Computed properties of LaCuAsCl (R3m)

This crystal was modelled from LaCuPCl (R3m; itself made from LaCuO2 by substitution) by replacing P by As.

VASP relaxed the cell in PBE, with PBE PAW potentials (Cl, Cu, As, La), a 520 eV cutoff, Gaussian smearing of 0.02 eV. That geometry also served for the hybrid PBEsol0 (VASP). A copy was also relaxed with the machine-learned potential PET-MAD-S 1.6.

Computing times, on virtual CPUs of a shared server
Method | k-points | One run
PBE (VASP) | 8×8×8 | 3.1 min on 1 CPU
PBEsol0 (VASP) | 4×4×4 | 8.6 min on 4 CPUs
PET-MAD-S 1.6 | n/a | under 1 s on 1 CPU
One run is the wall time to compute the 4-atom cell from scratch, at fixed geometry with those k-points, plus any analysis of its bands, orbitals and charges, which differs between methods.

A machine-learned potential finds that this structure, once disturbed, distorts and gains at least 349 meV per atom. In PBE, the conduction edge lies off the points of symmetry and was only roughly located, which at times puts the electron mass 10% or more off.

data_LaCuAsCl
_symmetry_space_group_name_H-M 'R3m'
_symmetry_Int_Tables_number 160
_cell_length_a 4.648
_cell_length_b 4.648
_cell_length_c 21.851
_cell_angle_alpha 90
_cell_angle_beta 90
_cell_angle_gamma 120
loop_
_atom_site_label
_atom_site_fract_x
_atom_site_fract_y
_atom_site_fract_z
As1 0 0 0.105
Cl1 0 0 0.9026
Cu1 0 0 0.0025
La1 0 0 0.4898

La has 3 As at 2.91 Å.

Property | Method and value
Band gap (eV) | PBE gives 1.83, PBEsol0 gives 3.39
Formation energy (eV/atom) | PBE gives −0.888, PET-MAD-S 1.6 gives −0.999
Volume per atom (Å³) | PBE gives 34.06, PET-MAD-S 1.6 gives 33.32
Harmonic-mean electron mass (m_e) | PBE gives 1.187
Harmonic-mean hole mass (m_e) | PBE gives 1.71

In PBE the gap is indirect; the valence edge is mainly As p and Cu d.

At 0 K, PET-MAD-S 1.6 finds it unstable against strain.